Crystal record: Ti4AuAl3 (P4/mmm)

Ti4AuAl3 was modelled from Ti4AuIn3 (P4/mmm) by replacing In by Al.

Our DFT code relaxed the cell in r2SCAN, with our DFT code's soft PAW datasets, plane waves to 500 eV, Gaussian smearing of 0.1 eV. That geometry also served for the hybrid HSE06 (our DFT code) and the hybrid HISS+SOC (our DFT code). A copy was also relaxed with PBEsol (our DFT code).

Computing times, on virtual CPUs of a shared AMD EPYC server
Method | k-points | One run
r2SCAN (our DFT code) | 12×12×2 | 39 s on 1 CPU
r2SCAN (GPAW) | 12×12×2 | not given
PBEsol (our DFT code) | 12×12×2 | 33 s on 1 CPU
SCAN+rVV10 (VASP) | 12×12×2 | not given
r2SCAN+SOC (our DFT code) | 12×12×2 | 94 s on 1 CPU
HSE06 (our DFT code) | 10×10×2 | 53 s on 4 CPUs
HISS+SOC (our DFT code) | 10×10×2 | 1.7 min on 12 CPUs
RPA@r2SCAN (VASP) | n/a | not given
PBEsol+DMFT (w2dynamics) | 12×12×2 | not given
One run is the wall time to compute the 8-atom cell from scratch, at fixed geometry with those k-points, plus any analysis of its bands, orbitals and charges, which differs between methods. The RPA's time for a cell covers about twenty starts of its program, on the primitive cell and several k-meshes, which count as one run. DMFT's k-points and times are for primitive cells, which can have fewer atoms, and one run covers its bands and all the iterations of its loop.

HSE06 tends to make a metal's bands too wide and its moments too large, so a GGA is often nearer to measurement. HISS+SOC tends to make a metal's bands too wide and its moments too large, so a GGA is often nearer to measurement. HISS is a doubly range-separated hybrid on PBE, with exact exchange only at middle range. The density of states is a broadened average over interpolated bands, and can be 20% or more from the value at the Fermi level itself.

Property | Method and value
Formation energy (eV/atom) | r2SCAN gives −0.448, PBEsol gives −0.424
Volume per atom (Å³) | r2SCAN gives 16.17, PBEsol gives 15.87
Bulk modulus (GPa) | PBEsol gives 128
Density of states at E_F (states/eV per atom) | r2SCAN gives 0.84, HSE06 gives 0.62, PBEsol gives 0.92, HISS+SOC gives 0.57
Shear modulus (GPa) | PBEsol gives 66
Debye temperature from elasticity (K) | PBEsol gives 433
Highest phonon at Γ (cm⁻¹) | PBEsol gives 318

It has no band gap in r2SCAN, and the states at the Fermi level are mainly Ti d. It has none in HSE06 or HISS+SOC either. The machine-learned potential SevenNet-l3i5 disagrees on the shear modulus, giving 39 GPa. Dynamical mean-field theory (PBEsol+DMFT in w2dynamics; U = 3.7 eV and J = 0.57 eV on Ti d) describes the paramagnet at 600 K. Such results depend on U and J. The paramagnet is a Fermi liquid. It has a mass enhancement of 1.3 and no large unscreened d moment.

At 0 K, PBEsol finds no imaginary vibration at the zone centre. The RPA's numerical error is about 5 meV per atom in a crystal with a clear gap and 15 in one without, or at times three times that, so it doesn't resolve smaller differences. In RPA@r2SCAN (VASP), at the r2SCAN geometry, this crystal's formation energy from the elements is −0.400 eV/atom.

data_Ti4AuAl3
_symmetry_space_group_name_H-M 'P4/mmm'
_symmetry_Int_Tables_number 123
_cell_length_a 2.828
_cell_length_b 2.828
_cell_length_c 16.174
_cell_angle_alpha 90
_cell_angle_beta 90
_cell_angle_gamma 90
loop_
_atom_site_label
_atom_site_fract_x
_atom_site_fract_y
_atom_site_fract_z
Ti1 0 0 0.1279
Ti2 0 0 0.3752
Al1 0.5 0.5 0.5
Al2 0.5 0.5 0.2498
Au1 0.5 0.5 0